Relaxed structures: Zr6CuTe2

In Zr6CuTe2, every Zr atom was replaced by Ti, Sn or Hf. Each began in the structure of Zr6CuTe2, and the atoms and the lattice relaxed within its symmetry.

Zr6CuTe2 (P-62m), relaxed in PBEsol (our DFT code):
{"group": "P-62m", "cell": {"a": 7.59, "c": 3.755}, "sites": [["Cu", "1a", 0, 0, 0], ["Te", "2d", "1/3", "2/3", 0.5], ["Zr", "3f", 0, 0.4076, 0], ["Zr", "3g", 0, 0.7588, 0.5]]}

Zr6CuTe2 (P-62m), relaxed in SG4 (VASP):
{"group": "P-62m", "cell": {"a": 7.596, "c": 3.753}, "sites": [["Cu", "1a", 0, 0, 0], ["Te", "2d", "1/3", "2/3", 0.5], ["Zr", "3f", 0, 0.4081, 0], ["Zr", "3g", 0, 0.7583, 0.5]]}

Zr6CuTe2 (P-62m), relaxed in HSE06 (our DFT code):
{"group": "P-62m", "cell": {"a": 7.624, "c": 3.805}, "sites": [["Cu", "1a", 0, 0, 0], ["Te", "2d", "1/3", "2/3", 0.5], ["Zr", "3f", 0, 0.4097, 0], ["Zr", "3g", 0, 0.7598, 0.5]]}

Ti6CuTe2 (P-62m), relaxed in PBEsol (our DFT code):
{"group": "P-62m", "cell": {"a": 7.064, "c": 3.566}, "sites": [["Cu", "1a", 0, 0, 0], ["Te", "2d", "1/3", "2/3", 0.5], ["Ti", "3f", 0, 0.3986, 0], ["Ti", "3g", 0, 0.7617, 0.5]]}

Ti6CuTe2 (P-62m), relaxed in SG4 (VASP):
{"group": "P-62m", "cell": {"a": 7.07, "c": 3.565}, "sites": [["Cu", "1a", 0, 0, 0], ["Te", "2d", "1/3", "2/3", 0.5], ["Ti", "3f", 0, 0.3996, 0], ["Ti", "3g", 0, 0.7611, 0.5]]}

Ti6CuTe2 (P-62m), relaxed in HSE06 (our DFT code):
{"group": "P-62m", "cell": {"a": 7.065, "c": 3.615}, "sites": [["Cu", "1a", 0, 0, 0], ["Te", "2d", "1/3", "2/3", 0.5], ["Ti", "3f", 0, 0.4029, 0], ["Ti", "3g", 0, 0.7622, 0.5]]}

Sn6CuTe2 (P-62m), unstable to distortion according to a learned potential, relaxed in PBEsol (our DFT code):
{"group": "P-62m", "cell": {"a": 8.197, "c": 4.057}, "sites": [["Cu", "1a", 0, 0, 0], ["Sn", "3f", 0, 0.3664, 0], ["Sn", "3g", 0, 0.772, 0.5], ["Te", "2d", "1/3", "2/3", 0.5]]}

Sn6CuTe2 (P-62m), unstable to distortion according to a learned potential, relaxed in SG4 (VASP):
{"group": "P-62m", "cell": {"a": 8.162, "c": 4.017}, "sites": [["Cu", "1a", 0, 0, 0], ["Sn", "3f", 0, 0.3692, 0], ["Sn", "3g", 0, 0.7695, 0.5], ["Te", "2d", "1/3", "2/3", 0.5]]}

Sn6CuTe2 (P-62m), unstable to distortion according to a learned potential, relaxed in HSE06 (our DFT code):
{"group": "P-62m", "cell": {"a": 8.28, "c": 4.121}, "sites": [["Cu", "1a", 0, 0, 0], ["Sn", "3f", 0, 0.3678, 0], ["Sn", "3g", 0, 0.7746, 0.5], ["Te", "2d", "1/3", "2/3", 0.5]]}

Hf6CuTe2 (P-62m), relaxed in PBEsol (our DFT code):
{"group": "P-62m", "cell": {"a": 7.504, "c": 3.718}, "sites": [["Cu", "1a", 0, 0, 0], ["Hf", "3f", 0, 0.4033, 0], ["Hf", "3g", 0, 0.7599, 0.5], ["Te", "2d", "1/3", "2/3", 0.5]]}

Hf6CuTe2 (P-62m), relaxed in SG4 (VASP):
{"group": "P-62m", "cell": {"a": 7.507, "c": 3.713}, "sites": [["Cu", "1a", 0, 0, 0], ["Hf", "3f", 0, 0.404, 0], ["Hf", "3g", 0, 0.7597, 0.5], ["Te", "2d", "1/3", "2/3", 0.5]]}

Hf6CuTe2 (P-62m), relaxed in HSE06 (our DFT code):
{"group": "P-62m", "cell": {"a": 7.557, "c": 3.769}, "sites": [["Cu", "1a", 0, 0, 0], ["Hf", "3f", 0, 0.4057, 0], ["Hf", "3g", 0, 0.7609, 0.5], ["Te", "2d", "1/3", "2/3", 0.5]]}

Ti6CuTe2 (P-62m), held on the lattice of Zr6CuTe2, relaxed in r2SCAN (our DFT code):
{"group": "P-62m", "cell": {"a": 7.656, "c": 3.816}, "sites": [["Cu", "1a", 0, 0, 0], ["Te", "2d", "1/3", "2/3", 0.5], ["Ti", "3f", 0, 0.379, 0], ["Ti", "3g", 0, 0.7747, 0.5]]}

Ti6CuTe2 (P-62m), held on the lattice of Zr6CuTe2, relaxed in PBEsol (our DFT code):
{"group": "P-62m", "cell": {"a": 7.59, "c": 3.755}, "sites": [["Cu", "1a", 0, 0, 0], ["Te", "2d", "1/3", "2/3", 0.5], ["Ti", "3f", 0, 0.384, 0], ["Ti", "3g", 0, 0.7709, 0.5]]}

Ti6CuTe2 (P-62m), held on the lattice of Zr6CuTe2, relaxed in SG4 (VASP):
{"group": "P-62m", "cell": {"a": 7.596, "c": 3.753}, "sites": [["Cu", "1a", 0, 0, 0], ["Te", "2d", "1/3", "2/3", 0.5], ["Ti", "3f", 0, 0.3883, 0], ["Ti", "3g", 0, 0.7689, 0.5]]}

Ti6CuTe2 (P-62m), held on the lattice of Zr6CuTe2, relaxed in HSE06 (our DFT code):
{"group": "P-62m", "cell": {"a": 7.624, "c": 3.804}, "sites": [["Cu", "1a", 0, 0, 0], ["Te", "2d", "1/3", "2/3", 0.5], ["Ti", "3f", 0, 0.3814, 0], ["Ti", "3g", 0, 0.7743, 0.5]]}
